Relaxed structures: Ga2Al3N5

In Ga2Al3N5, one Al atom in 15 (site 2 of 2) was replaced by Zn, Cd or Sn. All runs used one cell of 50 atoms, in which the atoms and the lattice relaxed.

Ga2Al3N5 (Imm2), relaxed in r2SCAN+rVV10:
{"group": "Imm2", "cell": {"a": 3.123, "b": 15.615, "c": 4.408}, "sites": [["Al", "2b", 0, 0.5, 0.9996], ["Al", "4d", 0, 0.2995, 0], ["Ga", "4d", 0, 0.1008, 0.0001], ["N", "2a", 0, 0, 0.2595], ["N", "4d", 0, 0.2028, 0.2574], ["N", "4d", 0, 0.3999, 0.238]]}

Zn substituting for Al (site 2 of 2) in Ga2Al3N5 (Imm2), 1 in 15, relaxed in r2SCAN:
50
Lattice="6.2653 0 4.4166 3.1359 0 -8.8378 -4.7006 7.843 2.2106" pbc="T T T"
Zn 4.7 0 -6.631
Al 1.57 3.147 -6.626
N 3.134 3.185 -5.554
N 3.045 0 -5.502
N 6.362 0 -5.503
N 0.005 6.181 -5.522
Ga 3.129 1.587 -4.42
Ga 6.268 1.586 -4.422
Al -0.001 4.68 -4.42
Al 3.13 4.701 -4.42
N 4.696 4.656 -3.355
N 1.56 1.574 -3.25
N 4.7 1.571 -3.266
N 7.842 1.574 -3.258
N 1.567 4.661 -3.345
Al 1.574 0 -2.207
Al 4.694 0 -2.217
Al 7.82 0 -2.211
Al 1.567 3.148 -2.206
Al 4.703 3.146 -2.214
Ga -1.572 6.256 -2.21
Ga 1.568 6.257 -2.211
Ga 4.701 6.259 -2.212
N 3.137 0 -1.147
N 6.25 0 -1.149
N -0.004 3.187 -1.145
N 3.14 3.19 -1.146
N 6.268 3.162 -1.139
N -0.001 6.272 -1.056
N 3.141 6.269 -1.047
Ga 0 1.584 -0.002
Ga 3.135 1.585 -0.006
Ga 6.267 1.575 -0.003
Al 0.003 4.697 -0.003
Al 3.135 4.696 0.001
N 1.57 1.662 1.105
N -1.56 4.653 1.064
N 1.567 4.681 1.072
N 4.698 4.658 1.074
N 4.7 1.569 1.156
Al 4.713 0 2.206
Al 4.695 3.142 2.207
Al 1.564 3.163 2.208
Ga -1.565 6.258 2.205
Ga 1.567 6.268 2.208
N 6.279 0 3.276
N 3.131 3.182 3.282
N -0.001 6.274 3.366
N 3.125 6.269 3.377
Al 3.132 4.695 4.421

Zn substituting for Al (site 2 of 2) in Ga2Al3N5 (Imm2), 1 in 15, relaxed in PBEsol:
50
Lattice="6.2712 0 4.4227 3.1381 0 -8.8489 -4.7047 7.8464 2.2131" pbc="T T T"
Zn 4.705 0 -6.638
Al 1.571 3.149 -6.634
N 3.136 3.183 -5.558
N 3.056 0 -5.509
N 6.358 0 -5.511
N 0.004 6.193 -5.532
Ga 3.132 1.586 -4.424
Ga 6.274 1.584 -4.426
Al -0.001 4.687 -4.424
Al 3.132 4.703 -4.426
N 4.7 4.66 -3.359
N 1.561 1.575 -3.257
N 4.705 1.572 -3.272
N 7.849 1.575 -3.264
N 1.568 4.667 -3.348
Al 1.574 0 -2.21
Al 4.7 0 -2.219
Al 7.832 0 -2.213
Al 1.568 3.15 -2.209
Al 4.708 3.148 -2.215
Ga -1.572 6.261 -2.211
Ga 1.57 6.262 -2.213
Ga 4.705 6.262 -2.216
N 3.139 0 -1.147
N 6.258 0 -1.148
N -0.005 3.186 -1.145
N 3.143 3.189 -1.146
N 6.274 3.164 -1.138
N 0 6.274 -1.059
N 3.144 6.272 -1.051
Ga 0 1.584 -0.003
Ga 3.137 1.585 -0.006
Ga 6.273 1.576 -0.002
Al 0.003 4.699 -0.002
Al 3.138 4.698 0.002
N 1.57 1.654 1.104
N -1.562 4.658 1.067
N 1.569 4.683 1.075
N 4.703 4.663 1.077
N 4.703 1.57 1.153
Al 4.713 0 2.21
Al 4.699 3.143 2.21
Al 1.566 3.159 2.212
Ga -1.568 6.261 2.207
Ga 1.569 6.271 2.212
N 6.283 0 3.281
N 3.134 3.179 3.288
N -0.002 6.277 3.366
N 3.128 6.271 3.378
Al 3.135 4.697 4.427

Zn substituting for Al (site 2 of 2) in Ga2Al3N5 (Imm2), 1 in 15, relaxed in r2SCAN+rVV10:
50
Lattice="6.2558 0 4.4091 3.1311 0 -8.8227 -4.6934 7.8318 2.2068" pbc="T T T"
Zn 4.693 0 -6.62
Al 1.567 3.143 -6.615
N 3.041 0 -5.494
N 6.351 0 -5.495
N 3.129 3.181 -5.544
N 0.005 6.174 -5.512
Ga 3.124 1.585 -4.413
Ga 6.258 1.584 -4.415
Al -0.001 4.673 -4.412
Al 3.125 4.694 -4.412
N 4.693 1.568 -3.261
N 7.829 1.571 -3.253
N 4.689 4.65 -3.349
N 1.564 4.654 -3.339
N 1.558 1.571 -3.245
Al 1.571 0 -2.203
Al 4.687 0 -2.214
Al 7.808 0 -2.208
Al 1.565 3.143 -2.202
Al 4.696 3.141 -2.21
Ga -1.569 6.247 -2.207
Ga 1.565 6.248 -2.208
Ga 4.694 6.25 -2.208
N 3.132 0 -1.144
N 6.241 0 -1.147
N -0.004 3.182 -1.142
N 3.135 3.185 -1.144
N 6.258 3.157 -1.137
N -0.001 6.263 -1.054
N 3.136 6.26 -1.046
Ga 0 1.582 -0.002
Ga 3.13 1.582 -0.005
Ga 6.258 1.572 -0.003
Al 0.003 4.691 -0.003
Al 3.13 4.689 0.001
N 1.568 1.658 1.104
N -1.558 4.647 1.063
N 1.565 4.675 1.07
N 4.691 4.651 1.072
N 4.693 1.566 1.154
Al 4.706 0 2.202
Al 4.688 3.137 2.204
Al 1.562 3.158 2.204
Ga -1.563 6.249 2.202
Ga 1.565 6.26 2.204
N 6.27 0 3.271
N 3.127 3.177 3.277
N -0.001 6.265 3.36
N 3.12 6.26 3.371
Al 3.127 4.689 4.414

Cd substituting for Al (site 2 of 2) in Ga2Al3N5 (Imm2), 1 in 15, spin-polarized, relaxed in r2SCAN:
50
Lattice="6.3045 0 4.4209 3.1531 0 -8.843 -4.7288 7.8849 2.211" pbc="T T T"
Cd 4.726 0 -6.633
Al 1.583 3.16 -6.629
N 3.151 3.208 -5.557
N 0.007 6.078 -5.603
N 2.925 0 -5.43
N 6.528 0 -5.433
Ga 3.127 1.615 -4.404
Ga 6.32 1.612 -4.406
Al -0.001 4.656 -4.421
Al 3.144 4.727 -4.424
N 4.717 4.668 -3.369
N 4.723 1.576 -3.277
N 1.574 4.682 -3.347
N 1.559 1.586 -3.236
N 7.898 1.586 -3.249
Al 1.592 0 -2.199
Al 4.71 0 -2.224
Al 7.821 0 -2.212
Al 1.575 3.168 -2.203
Al 4.736 3.157 -2.222
Ga -1.602 6.27 -2.193
Ga 1.592 6.273 -2.195
Ga 4.715 6.274 -2.23
N 6.256 0 -1.152
N -0.012 3.217 -1.158
N 3.168 3.218 -1.158
N 3.158 0 -1.142
N 6.308 3.147 -1.143
N -0.006 6.309 -1.066
N 3.169 6.299 -1.038
Ga -0.014 1.611 -0.019
Ga 3.178 1.61 -0.022
Ga 6.304 1.569 0.002
Al 0.007 4.728 -0.011
Al 3.158 4.725 0.003
N 1.583 1.807 1.029
N -1.561 4.667 1.053
N 1.579 4.738 1.068
N 4.727 4.677 1.075
N 4.731 1.574 1.162
Al 4.789 0 2.216
Al 1.574 3.229 2.211
Al 4.719 3.158 2.208
Ga -1.551 6.275 2.189
Ga 1.575 6.316 2.213
N 6.348 0 3.29
N 3.149 3.203 3.285
N 0.002 6.311 3.373
N 3.135 6.299 3.396
Al 3.151 4.717 4.429

Cd substituting for Al (site 2 of 2) in Ga2Al3N5 (Imm2), 1 in 15, spin-polarized, relaxed in PBEsol:
50
Lattice="6.3034 0 4.4305 3.1536 0 -8.8637 -4.7285 7.884 2.2166" pbc="T T T"
Cd 4.728 0 -6.647
Al 1.583 3.162 -6.643
N 3.152 3.203 -5.567
N 0.007 6.092 -5.621
N 2.94 0 -5.436
N 6.516 0 -5.441
Ga 3.13 1.613 -4.411
Ga 6.32 1.608 -4.413
Al -0.002 4.666 -4.432
Al 3.143 4.728 -4.436
N 1.574 4.688 -3.354
N 4.716 4.671 -3.378
N 4.725 1.578 -3.284
N 7.901 1.586 -3.258
N 1.558 1.588 -3.246
Al 1.59 0 -2.208
Al 4.713 0 -2.229
Al 7.831 0 -2.216
Al 1.575 3.17 -2.209
Al 4.736 3.16 -2.226
Ga -1.598 6.271 -2.194
Ga 1.592 6.276 -2.197
Ga 4.715 6.276 -2.238
N 6.262 0 -1.151
N -0.013 3.213 -1.161
N 3.168 3.218 -1.161
N 3.158 0 -1.147
N 6.307 3.149 -1.143
N -0.003 6.306 -1.067
N 3.172 6.298 -1.042
Ga -0.013 1.608 -0.021
Ga 3.173 1.609 -0.027
Ga 6.303 1.571 0.002
Al 0.008 4.724 -0.009
Al 3.158 4.722 0.004
N 1.582 1.792 1.026
N -1.56 4.666 1.055
N 1.579 4.735 1.074
N 4.727 4.681 1.08
N 4.727 1.575 1.158
Al 4.776 0 2.217
Al 1.573 3.218 2.215
Al 4.717 3.156 2.211
Ga -1.555 6.275 2.19
Ga 1.575 6.313 2.218
N 6.34 0 3.294
N 3.149 3.196 3.293
N -0.002 6.309 3.374
N 3.133 6.296 3.401
Al 3.15 4.714 4.439

Cd substituting for Al (site 2 of 2) in Ga2Al3N5 (Imm2), 1 in 15, spin-polarized, relaxed in r2SCAN+rVV10:
50
Lattice="6.2962 0 4.412 3.1492 0 -8.8254 -4.7227 7.8734 2.2067" pbc="T T T"
Cd 4.72 0 -6.619
Al 1.581 3.156 -6.616
N 0.007 6.069 -5.591
N 3.147 3.204 -5.546
N 2.921 0 -5.422
N 6.519 0 -5.424
Ga 3.123 1.613 -4.396
Ga 6.311 1.61 -4.398
Al -0.001 4.648 -4.411
Al 3.14 4.721 -4.415
N 4.711 4.661 -3.362
N 4.717 1.574 -3.272
N 1.571 4.675 -3.34
N 1.557 1.584 -3.23
N 7.887 1.583 -3.244
Al 1.591 0 -2.194
Al 4.704 0 -2.22
Al 7.81 0 -2.209
Al 1.573 3.162 -2.198
Al 4.73 3.152 -2.218
Ga -1.599 6.261 -2.189
Ga 1.589 6.263 -2.191
Ga 4.708 6.265 -2.226
N 6.248 0 -1.15
N -0.012 3.212 -1.155
N 3.164 3.213 -1.155
N 3.154 0 -1.139
N 6.299 3.142 -1.14
N -0.006 6.3 -1.065
N 3.164 6.29 -1.037
Ga -0.014 1.608 -0.019
Ga 3.175 1.607 -0.021
Ga 6.296 1.566 0.002
Al 0.007 4.721 -0.011
Al 3.154 4.718 0.003
N 1.581 1.804 1.027
N -1.559 4.661 1.052
N 1.577 4.732 1.066
N 4.72 4.67 1.072
N 4.725 1.571 1.16
Al 4.784 0 2.212
Al 1.572 3.225 2.208
Al 4.713 3.153 2.204
Ga -1.548 6.267 2.186
Ga 1.574 6.308 2.208
N 6.341 0 3.284
N 3.145 3.198 3.278
N 0.003 6.302 3.367
N 3.131 6.29 3.388
Al 3.147 4.711 4.421

Sn substituting for Al (site 2 of 2) in Ga2Al3N5 (Imm2), 1 in 15, relaxed in r2SCAN:
50
Lattice="6.2951 0 4.4518 3.1463 0 -8.9018 -4.7207 7.8689 2.225" pbc="T T T"
Sn 4.719 0 -6.669
Al 1.58 3.154 -6.672
N 3.147 3.199 -5.596
N 0.002 6.156 -5.61
N 3.005 0 -5.5
N 6.437 0 -5.504
Al 3.14 4.716 -4.456
Ga 3.124 1.627 -4.41
Ga 6.311 1.625 -4.413
Al -0.001 4.657 -4.446
N 1.572 4.674 -3.373
N 4.709 4.659 -3.389
N 1.558 1.582 -3.262
N 4.719 1.576 -3.282
N 7.885 1.578 -3.266
Ga 4.69 6.258 -2.267
Al 1.582 0 -2.219
Al 4.712 0 -2.229
Al 7.814 0 -2.221
Al 1.569 3.16 -2.22
Al 4.725 3.158 -2.23
Ga -1.597 6.242 -2.185
Ga 1.591 6.244 -2.188
N 3.15 0 -1.159
N 6.265 0 -1.153
N -0.011 3.209 -1.164
N 3.156 3.214 -1.162
N 6.297 3.167 -1.15
N -0.002 6.293 -1.057
N 3.165 6.291 -1.041
Ga -0.031 1.611 -0.042
Ga 3.185 1.61 -0.046
Ga 6.296 1.578 0.001
Al 0.004 4.711 -0.005
Al 3.154 4.715 0.005
N 1.577 1.713 1.067
N -1.564 4.655 1.063
N 1.576 4.701 1.075
N 4.721 4.67 1.08
N 4.718 1.572 1.167
Al 4.774 0 2.217
Al 1.573 3.212 2.231
Al 4.714 3.153 2.22
Ga -1.536 6.259 2.179
Ga 1.575 6.291 2.226
N 6.318 0 3.3
N 3.146 3.195 3.304
N -0.002 6.297 3.392
N 3.132 6.287 3.415
Al 3.144 4.709 4.457

Sn substituting for Al (site 2 of 2) in Ga2Al3N5 (Imm2), 1 in 15, relaxed in PBEsol:
50
Lattice="6.3042 0 4.4482 3.15 0 -8.8935 -4.7271 7.8773 2.2226" pbc="T T T"
Sn 4.725 0 -6.668
Al 1.581 3.158 -6.665
N 3.151 3.197 -5.589
N 0.002 6.168 -5.603
N 3.02 0 -5.498
N 6.434 0 -5.501
Al 3.144 4.72 -4.452
Ga 3.13 1.629 -4.404
Ga 6.319 1.628 -4.407
Al -0.001 4.661 -4.439
N 1.574 4.684 -3.367
N 4.717 4.669 -3.383
N 1.56 1.584 -3.264
N 4.726 1.577 -3.283
N 7.897 1.579 -3.268
Ga 4.695 6.266 -2.264
Al 1.583 0 -2.218
Al 4.719 0 -2.226
Al 7.827 0 -2.222
Al 1.572 3.164 -2.218
Al 4.731 3.161 -2.227
Ga -1.598 6.248 -2.181
Ga 1.592 6.25 -2.184
N 3.153 0 -1.154
N -0.011 3.208 -1.16
N 3.159 3.213 -1.158
N 6.277 0 -1.148
N 6.305 3.168 -1.147
N -0.001 6.3 -1.06
N 3.17 6.298 -1.046
Ga -0.032 1.611 -0.042
Ga 3.191 1.611 -0.045
Ga 6.304 1.579 0.002
Al 0.004 4.716 -0.005
Al 3.158 4.719 0.006
N 1.579 1.71 1.068
N -1.568 4.664 1.064
N 1.578 4.709 1.076
N 4.728 4.68 1.082
N 4.725 1.575 1.163
Al 4.779 0 2.213
Al 1.576 3.216 2.232
Al 4.721 3.157 2.219
Ga -1.536 6.266 2.178
Ga 1.577 6.298 2.225
N 6.325 0 3.302
N 3.151 3.194 3.304
N -0.002 6.302 3.385
N 3.137 6.294 3.407
Al 3.149 4.713 4.453

Sn substituting for Al (site 2 of 2) in Ga2Al3N5 (Imm2), 1 in 15, relaxed in r2SCAN+rVV10:
50
Lattice="6.2857 0 4.4444 3.1415 0 -8.8869 -4.7136 7.8563 2.2212" pbc="T T T"
Sn 4.712 0 -6.656
Al 1.577 3.149 -6.66
N 3.142 3.193 -5.587
N 0.002 6.148 -5.601
N 2.999 0 -5.49
N 6.428 0 -5.494
Ga 3.119 1.624 -4.403
Ga 6.302 1.622 -4.405
Al -0.001 4.65 -4.438
Al 3.135 4.709 -4.449
N 1.569 4.667 -3.367
N 4.702 4.653 -3.383
N 1.555 1.58 -3.257
N 4.712 1.573 -3.277
N 7.874 1.575 -3.261
Ga 4.682 6.249 -2.263
Al 1.58 0 -2.215
Al 4.705 0 -2.225
Al 7.802 0 -2.218
Al 1.567 3.155 -2.216
Al 4.718 3.153 -2.226
Ga -1.594 6.232 -2.181
Ga 1.588 6.234 -2.184
N 3.145 0 -1.157
N -0.011 3.204 -1.162
N 3.151 3.209 -1.16
N 6.255 0 -1.15
N 6.288 3.162 -1.148
N -0.001 6.284 -1.056
N 3.16 6.281 -1.04
Ga -0.031 1.608 -0.042
Ga 3.18 1.607 -0.046
Ga 6.287 1.575 0.001
Al 0.004 4.703 -0.005
Al 3.15 4.707 0.005
N 1.574 1.709 1.064
N -1.562 4.648 1.061
N 1.574 4.694 1.073
N 4.714 4.663 1.079
N 4.711 1.57 1.164
Al 4.768 0 2.213
Al 4.707 3.148 2.217
Al 1.571 3.206 2.228
Ga -1.533 6.249 2.175
Ga 1.573 6.282 2.222
N 6.309 0 3.296
N 3.141 3.189 3.299
N -0.002 6.287 3.386
N 3.127 6.277 3.409
Al 3.139 4.701 4.449
